Computed properties of ZrTi3Nb2N6 (P4/mmm)

This crystal was derived from HfTi3Nb2N6 (P4/mmm; itself made from TiN by substitution) by replacing Hf by Zr.

The geometry is from r2SCAN (VASP, 520 eV cutoff) under symmetry constraints. Values from PBEsol (GPAW) and the machine-learned potential PET-OMat-S follow a separate relaxation.

Computing times, on virtual CPUs of a shared Intel Xeon server
Method | k-points | One run
r2SCAN (VASP) | 10×10×3 | not given
PBEsol (GPAW) | 10×10×3 | 3.2 min on 6 CPUs
TPSS (VASP) | 10×10×3 | not given
PET-OMat-S | n/a | under 1 s on 1 CPU
One run is the wall time to compute the 12-atom cell from scratch, at fixed geometry with those k-points, plus any analysis of its bands, orbitals and charges, which differs between methods.

The density of states is a broadened average over interpolated bands, and can be 20% or more from the value at the Fermi level itself.

Method | Formation energy (eV/atom) | Volume per atom (Å³) | Bulk modulus (GPa) | Density of states within 0.4 eV of E_F (states/eV per atom)
r2SCAN | −1.681 | 10.42 | n/a | 0.43
PBEsol | −1.658 | 10.16 | n/a | 0.43
PET-OMat-S | −1.475 | 10.59 | 263 | n/a

It has no band gap in r2SCAN, and the states at the Fermi level are mainly Ti d and Nb d.

At 0 K, PET-OMat-S finds it unstable, with imaginary vibration at the zone centre (down to 57i cm⁻¹).

The crystal is tetragonal (P4/mmm). Its primitive cell in JSON:
{"lattice_angstrom": [[3.096, 0.0, 0.0], [0.0, 3.096, 0.0], [0.0, 0.0, 13.051]], "species": ["N", "N", "N", "N", "N", "N", "Ti", "Ti", "Ti", "Nb", "Nb", "Zr"], "fractional": [[0.0, 0.0, 0.1742], [0.5, 0.5, 0.3419], [0.0, 0.0, 0.5], [0.5, 0.5, 0.6581], [0.0, 0.0, 0.8258], [0.5, 0.5, 0.0], [0.0, 0.0, 0.338], [0.5, 0.5, 0.5], [0.0, 0.0, 0.662], [0.5, 0.5, 0.1788], [0.5, 0.5, 0.8212], [0.0, 0.0, 0.0]]}